Relaxed structures: Cd3Zn3S2Te4

In Cd3Zn3S2Te4, every Zn atom was replaced by Mg or Hg. Each began in the structure of Cd3Zn3S2Te4, and the atoms and the lattice relaxed within its symmetry.

Cd3Zn3S2Te4 (P3m1), relaxed in SCAN+rVV10 (VASP):
{"group": "P3m1", "cell": {"a": 4.264, "c": 21.281}, "sites": [["Cd", "1a", 0, 0, 0.1802], ["Cd", "1c", "2/3", "1/3", 0.3353], ["Cd", "1c", "2/3", "1/3", 0.9927], ["S", "1a", 0, 0, 0.2985], ["S", "1c", "2/3", "1/3", 0.7855], ["Te", "1a", 0, 0, 0.6328], ["Te", "1a", 0, 0, 0.9358], ["Te", "1c", "2/3", "1/3", 0.123], ["Te", "1c", "2/3", "1/3", 0.4673], ["Zn", "1a", 0, 0, 0.5096], ["Zn", "1a", 0, 0, 0.8129], ["Zn", "1c", "2/3", "1/3", 0.6764]]}

Cd3Zn3S2Te4 (P3m1), relaxed in LDA (SIESTA):
{"group": "P3m1", "cell": {"a": 4.199, "c": 20.895}, "sites": [["Cd", "1a", 0, 0, 0.1815], ["Cd", "1c", "2/3", "1/3", 0.3342], ["Cd", "1c", "2/3", "1/3", 0.9926], ["S", "1a", 0, 0, 0.2994], ["S", "1c", "2/3", "1/3", 0.7866], ["Te", "1a", 0, 0, 0.6335], ["Te", "1a", 0, 0, 0.9352], ["Te", "1c", "2/3", "1/3", 0.1233], ["Te", "1c", "2/3", "1/3", 0.4669], ["Zn", "1a", 0, 0, 0.5091], ["Zn", "1a", 0, 0, 0.8103], ["Zn", "1c", "2/3", "1/3", 0.6773]]}

Cd3Mg3S2Te4 (P3m1), relaxed in r2SCAN (VASP):
{"group": "P3m1", "cell": {"a": 4.434, "c": 21.686}, "sites": [["Cd", "1a", 0, 0, 0.1778], ["Cd", "1c", "2/3", "1/3", 0.326], ["Cd", "1c", "2/3", "1/3", 0.9966], ["Mg", "1a", 0, 0, 0.5033], ["Mg", "1a", 0, 0, 0.8165], ["Mg", "1c", "2/3", "1/3", 0.6799], ["S", "1a", 0, 0, 0.2955], ["S", "1c", "2/3", "1/3", 0.7918], ["Te", "1a", 0, 0, 0.6325], ["Te", "1a", 0, 0, 0.9456], ["Te", "1c", "2/3", "1/3", 0.127], ["Te", "1c", "2/3", "1/3", 0.4574]]}

Cd3Mg3S2Te4 (P3m1), relaxed in HSE06 (VASP):
{"group": "P3m1", "cell": {"a": 4.434, "c": 21.699}, "sites": [["Cd", "1a", 0, 0, 0.1775], ["Cd", "1c", "2/3", "1/3", 0.3263], ["Cd", "1c", "2/3", "1/3", 0.9963], ["Mg", "1a", 0, 0, 0.5036], ["Mg", "1a", 0, 0, 0.8165], ["Mg", "1c", "2/3", "1/3", 0.68], ["S", "1a", 0, 0, 0.2952], ["S", "1c", "2/3", "1/3", 0.7918], ["Te", "1a", 0, 0, 0.6327], ["Te", "1a", 0, 0, 0.9456], ["Te", "1c", "2/3", "1/3", 0.1268], ["Te", "1c", "2/3", "1/3", 0.4577]]}

Cd3Mg3S2Te4 (P3m1), relaxed in LDA (SIESTA):
{"group": "P3m1", "cell": {"a": 4.348, "c": 21.287}, "sites": [["Cd", "1a", 0, 0, 0.1776], ["Cd", "1c", "2/3", "1/3", 0.3229], ["Cd", "1c", "2/3", "1/3", 0.998], ["Mg", "1a", 0, 0, 0.5019], ["Mg", "1a", 0, 0, 0.8185], ["Mg", "1c", "2/3", "1/3", 0.6808], ["S", "1a", 0, 0, 0.2943], ["S", "1c", "2/3", "1/3", 0.7945], ["Te", "1a", 0, 0, 0.6318], ["Te", "1a", 0, 0, 0.9484], ["Te", "1c", "2/3", "1/3", 0.1275], ["Te", "1c", "2/3", "1/3", 0.4538]]}

Cd3Hg3S2Te4 (P3m1), relaxed in SCAN+rVV10 (VASP):
{"group": "P3m1", "cell": {"a": 4.438, "c": 21.854}, "sites": [["Cd", "1a", 0, 0, 0.1787], ["Cd", "1c", "2/3", "1/3", 0.0009], ["Cd", "1c", "2/3", "1/3", 0.3229], ["Hg", "1a", 0, 0, 0.5006], ["Hg", "1a", 0, 0, 0.8242], ["Hg", "1c", "2/3", "1/3", 0.6749], ["S", "1a", 0, 0, 0.2944], ["S", "1c", "2/3", "1/3", 0.7918], ["Te", "1a", 0, 0, 0.6276], ["Te", "1a", 0, 0, 0.952], ["Te", "1c", "2/3", "1/3", 0.1293], ["Te", "1c", "2/3", "1/3", 0.4527]]}

Cd3Hg3S2Te4 (P3m1), relaxed in LDA (SIESTA):
{"group": "P3m1", "cell": {"a": 4.37, "c": 21.345}, "sites": [["Cd", "1a", 0, 0, 0.179], ["Cd", "1c", "2/3", "1/3", 0.0005], ["Cd", "1c", "2/3", "1/3", 0.3216], ["Hg", "1a", 0, 0, 0.4999], ["Hg", "1a", 0, 0, 0.8215], ["Hg", "1c", "2/3", "1/3", 0.6767], ["S", "1a", 0, 0, 0.2953], ["S", "1c", "2/3", "1/3", 0.7936], ["Te", "1a", 0, 0, 0.6285], ["Te", "1a", 0, 0, 0.9517], ["Te", "1c", "2/3", "1/3", 0.1295], ["Te", "1c", "2/3", "1/3", 0.4521]]}
